Relaxed structures: Sn3As2Se6

In Sn3As2Se6, one Sn atom in 9 (6-fold site) was replaced by Ag, Sb or Pb. All runs used one cell of 33 atoms, in which the atoms and the lattice relaxed.

Sn3As2Se6 (P-3), relaxed in rev-vdW-DF2 (CP2K):
{"group": "P-3", "cell": {"a": 7.332, "c": 6.921}, "sites": [["As", "2d", "1/3", "2/3", 0.9164], ["Se", "6g", 0.0766, 0.7227, 0.7309], ["Sn", "1a", 0, 0, 0], ["Sn", "2d", "1/3", "2/3", 0.4036]]}

Ag substituting for Sn (6-fold site) in Sn3As2Se6 (P-3), 1 in 9, relaxed in r2SCAN (our DFT code):
{"group": "R-3", "cell": {"a": 12.444, "c": 20.391}, "sites": [["Ag", "3a", 0, 0, 0], ["As", "18f", 0.0003, 0.3317, 0.6939], ["Se", "18f", 0.064, 0.8584, 0.2441], ["Se", "18f", 0.0655, 0.8573, 0.9133], ["Se", "18f", 0.0679, 0.8556, 0.5788], ["Sn", "6c", 0, 0, 0.3361], ["Sn", "18f", 0.0042, 0.6758, 0.8057]]}

Ag substituting for Sn (6-fold site) in Sn3As2Se6 (P-3), 1 in 9, relaxed in PBEsol (our DFT code):
{"group": "R-3", "cell": {"a": 12.275, "c": 20.011}, "sites": [["Ag", "3a", 0, 0, 0], ["As", "18f", 0.0018, 0.6635, 0.6462], ["Se", "18f", 0.0687, 0.8585, 0.2472], ["Se", "18f", 0.0728, 0.8653, 0.917], ["Se", "18f", 0.0814, 0.8598, 0.5823], ["Sn", "6c", 0, 0, 0.3365], ["Sn", "18f", 0.0034, 0.6757, 0.8097]]}

Ag substituting for Sn (6-fold site) in Sn3As2Se6 (P-3), 1 in 9, relaxed in rev-vdW-DF2 (CP2K):
{"group": "R-3", "cell": {"a": 12.487, "c": 20.764}, "sites": [["Ag", "3a", 0, 0, 0], ["As", "18f", 0.0001, 0.3295, 0.0259], ["Se", "18f", 0.0635, 0.8565, 0.2453], ["Se", "18f", 0.0644, 0.8636, 0.9139], ["Se", "18f", 0.0744, 0.8598, 0.578], ["Sn", "6c", 0, 0, 0.3368], ["Sn", "18f", 0.0041, 0.6611, 0.4703]]}

Sb substituting for Sn (6-fold site) in Sn3As2Se6 (P-3), 1 in 9, relaxed in r2SCAN (our DFT code):
{"group": "R-3", "cell": {"a": 12.622, "c": 20.311}, "sites": [["As", "18f", 0.0036, 0.341, 0.694], ["Sb", "3a", 0, 0, 0], ["Se", "18f", 0.0634, 0.8475, 0.2459], ["Se", "18f", 0.0641, 0.8603, 0.9133], ["Se", "18f", 0.0711, 0.8584, 0.5756], ["Sn", "6c", 0, 0, 0.3328], ["Sn", "18f", 0.001, 0.3305, 0.5311]]}

Sb substituting for Sn (6-fold site) in Sn3As2Se6 (P-3), 1 in 9, relaxed in PBEsol (our DFT code):
{"group": "R-3", "cell": {"a": 12.452, "c": 20.002}, "sites": [["As", "18f", 0.0008, 0.6605, 0.3126], ["Sb", "3a", 0, 0, 0], ["Se", "18f", 0.0739, 0.8616, 0.9172], ["Se", "18f", 0.0754, 0.854, 0.2497], ["Se", "18f", 0.078, 0.8629, 0.5784], ["Sn", "6c", 0, 0, 0.3327], ["Sn", "18f", 0.0003, 0.6646, 0.1408]]}

Sb substituting for Sn (6-fold site) in Sn3As2Se6 (P-3), 1 in 9, relaxed in rev-vdW-DF2 (CP2K):
{"group": "R-3", "cell": {"a": 12.688, "c": 20.673}, "sites": [["As", "18f", 0.002, 0.3398, 0.693], ["Sb", "3a", 0, 0, 0], ["Se", "18f", 0.0634, 0.8505, 0.2454], ["Se", "18f", 0.0671, 0.8623, 0.9137], ["Se", "18f", 0.0717, 0.8602, 0.5752], ["Sn", "6c", 0, 0, 0.3334], ["Sn", "18f", 0.0003, 0.6628, 0.1335]]}

Pb substituting for Sn (6-fold site) in Sn3As2Se6 (P-3), 1 in 9, relaxed in r2SCAN (our DFT code):
{"group": "R-3", "cell": {"a": 12.688, "c": 20.435}, "sites": [["As", "18f", 0.0029, 0.6635, 0.9711], ["Pb", "3a", 0, 0, 0], ["Se", "18f", 0.0617, 0.8515, 0.5783], ["Se", "18f", 0.0672, 0.8583, 0.2423], ["Se", "18f", 0.0697, 0.8505, 0.9101], ["Sn", "6c", 0, 0, 0.3327], ["Sn", "18f", 0.0001, 0.6636, 0.1379]]}

Pb substituting for Sn (6-fold site) in Sn3As2Se6 (P-3), 1 in 9, relaxed in PBEsol (our DFT code):
{"group": "R-3", "cell": {"a": 12.543, "c": 20.006}, "sites": [["As", "18f", 0.0024, 0.6642, 0.9774], ["Pb", "3a", 0, 0, 0], ["Se", "18f", 0.0716, 0.856, 0.5815], ["Se", "18f", 0.076, 0.861, 0.246], ["Se", "18f", 0.0777, 0.8543, 0.9129], ["Sn", "6c", 0, 0, 0.333], ["Sn", "18f", 0.0003, 0.3318, 0.5262]]}

Pb substituting for Sn (6-fold site) in Sn3As2Se6 (P-3), 1 in 9, relaxed in rev-vdW-DF2 (CP2K):
{"group": "R-3", "cell": {"a": 12.746, "c": 20.767}, "sites": [["As", "18f", 0.0019, 0.6713, 0.305], ["Pb", "3a", 0, 0, 0], ["Se", "18f", 0.064, 0.8544, 0.5779], ["Se", "18f", 0.0684, 0.8596, 0.2423], ["Se", "18f", 0.0697, 0.8534, 0.9094], ["Sn", "6c", 0, 0, 0.3328], ["Sn", "18f", 0.0002, 0.6685, 0.4675]]}
